Orthorhombic SrTi2HfO6 from first principles

This crystal was built from SrAl2HfO6 (Imm2; itself made from LaAlO3 by substitution) by replacing Al by Ti.

We optimised the atoms and lattice with plane-wave PBEsol, keeping the symmetry. For comparison we relaxed it with the machine-learned potential SevenNet-0.

Computing times, on virtual CPUs of a shared Intel Xeon (Granite Rapids) server
Method | k-points | One run
PBEsol | 8×8×8 | 2.2 min on 2 CPUs
SevenNet-0 | n/a | under 1 s on 1 CPU
One run is the wall time to compute the 10-atom cell from scratch, at fixed geometry with those k-points, plus any analysis of its bands, orbitals and charges, which differs between methods.

A machine-learned potential finds that this structure, once disturbed, distorts and gains at least 9 meV per atom. The density of states is a broadened average over interpolated bands, and can be 20% or more from the value at the Fermi level itself. PBEsol often misses the gap of magnetic compounds like this one. The spins were started parallel, and another order may lie lower.

The crystal is orthorhombic (Imm2). Its primitive cell in POSCAR format:
SrTi2HfO6
1.0
-2.8326 3.7969 2.6896
2.8326 -3.7969 2.6896
2.8326 3.7969 -2.6896
O Ti Sr Hf
6 2 1 1
Direct
0.5966 0.5592 0.5933
0.5966 0.0033 0.0375
0.9659 0.5592 0.9625
0.9659 0.0033 0.4067
0.0773 0.5773 0.5
0.3285 0.3285 0
0.2476 0.5021 0.7455
0.7565 0.5021 0.2545
0.5134 0.0134 0.5
0.9516 0.9516 0

Method | Formation energy (eV/atom) | Spin moment per atom (μB) | Volume per atom (Å³) | Density of states at E_F (states/eV per atom)
PBEsol | −3.068 | 0.20 | 11.57 | 0.41
SevenNet-0 | n/a | n/a | 11.98 | n/a

It has no band gap in PBEsol.

At 0 K, SevenNet-0 finds it unstable, with imaginary vibration at the zone centre (down to 116i cm⁻¹).